Relaxed structures: Pd4AuIn

In Pd4AuIn, a fraction x of the In atoms was replaced by Al. Every composition used one cell of 12 atoms with 2 of these sites, and the atoms and the lattice relaxed.

Pd4AuIn (P-1), relaxed in r2SCAN (our DFT code):
{"group": "P-1", "cell": {"a": 3.942, "b": 4.872, "c": 5.769, "alpha": 106.66, "beta": 90.02, "gamma": 113.85}, "sites": [["Au", "1a", 0, 0, 0], ["In", "1b", 0, 0, 0.5], ["Pd", "2i", 0.3327, 0.6653, 0.1675], ["Pd", "2i", 0.3346, 0.6691, 0.6667]]}

Pd4AuIn (P-1), relaxed in PBEsol (our DFT code):
{"group": "P-1", "cell": {"a": 3.923, "b": 4.831, "c": 5.704, "alpha": 106.48, "beta": 90.0, "gamma": 113.94}, "sites": [["Au", "1a", 0, 0, 0], ["In", "1b", 0, 0, 0.5], ["Pd", "2i", 0.332, 0.664, 0.1661], ["Pd", "2i", 0.3344, 0.6686, 0.6675]]}

Pd4AuIn (P-1), relaxed in SG4 (VASP):
{"group": "P-1", "cell": {"a": 3.924, "b": 4.83, "c": 5.697, "alpha": 106.47, "beta": 90.01, "gamma": 113.95}, "sites": [["Au", "1a", 0, 0, 0], ["In", "1b", 0, 0, 0.5], ["Pd", "2i", 0.3319, 0.6638, 0.1658], ["Pd", "2i", 0.3344, 0.6686, 0.6677]]}

Pd4AuIn (P-1), relaxed in HSE06 (our DFT code):
{"group": "P-1", "cell": {"a": 3.925, "b": 4.88, "c": 5.8, "alpha": 106.84, "beta": 90.04, "gamma": 113.69}, "sites": [["Au", "1a", 0, 0, 0], ["In", "1b", 0, 0, 0.5], ["Pd", "2i", 0.3332, 0.6663, 0.1685], ["Pd", "2i", 0.3352, 0.6703, 0.6664]]}

Pd8Au2AlIn (P-1), relaxed in PBEsol (our DFT code):
{"group": "P-1", "cell": {"a": 4.79, "b": 6.294, "c": 6.849, "alpha": 112.79, "beta": 90.12, "gamma": 105.03}, "sites": [["Al", "1e", 0.5, 0.5, 0], ["Au", "2i", 0.2501, 0.2504, 0.2472], ["In", "1b", 0, 0, 0.5], ["Pd", "2i", 0.0766, 0.7441, 0.0811], ["Pd", "2i", 0.1713, 0.5035, 0.6718], ["Pd", "2i", 0.3405, 0.0087, 0.8351], ["Pd", "2i", 0.4168, 0.7443, 0.4094]]}

Pd8Au2AlIn (P-1), relaxed in SG4 (VASP):
{"group": "P-1", "cell": {"a": 4.788, "b": 6.287, "c": 6.843, "alpha": 112.7, "beta": 90.08, "gamma": 105.03}, "sites": [["Al", "1e", 0.5, 0.5, 0], ["Au", "2i", 0.2503, 0.2504, 0.2471], ["In", "1b", 0, 0, 0.5], ["Pd", "2i", 0.0771, 0.7442, 0.081], ["Pd", "2i", 0.1712, 0.5036, 0.6715], ["Pd", "2i", 0.3403, 0.0083, 0.8351], ["Pd", "2i", 0.4167, 0.7443, 0.4097]]}

Pd4AuAl (P-1), relaxed in r2SCAN (our DFT code):
{"group": "P-1", "cell": {"a": 3.768, "b": 4.807, "c": 5.707, "alpha": 106.24, "beta": 90.01, "gamma": 113.06}, "sites": [["Al", "1b", 0, 0, 0.5], ["Au", "1a", 0, 0, 0], ["Pd", "2i", 0.3359, 0.6716, 0.1781], ["Pd", "2i", 0.3393, 0.6783, 0.659]]}

Pd4AuAl (P-1), relaxed in PBEsol (our DFT code):
{"group": "P-1", "cell": {"a": 3.806, "b": 4.758, "c": 5.608, "alpha": 73.7, "beta": 89.99, "gamma": 66.45}, "sites": [["Al", "1b", 0, 0, 0.5], ["Au", "1a", 0, 0, 0], ["Pd", "2i", 0.3361, 0.328, 0.1761], ["Pd", "2i", 0.3363, 0.3275, 0.6612]]}
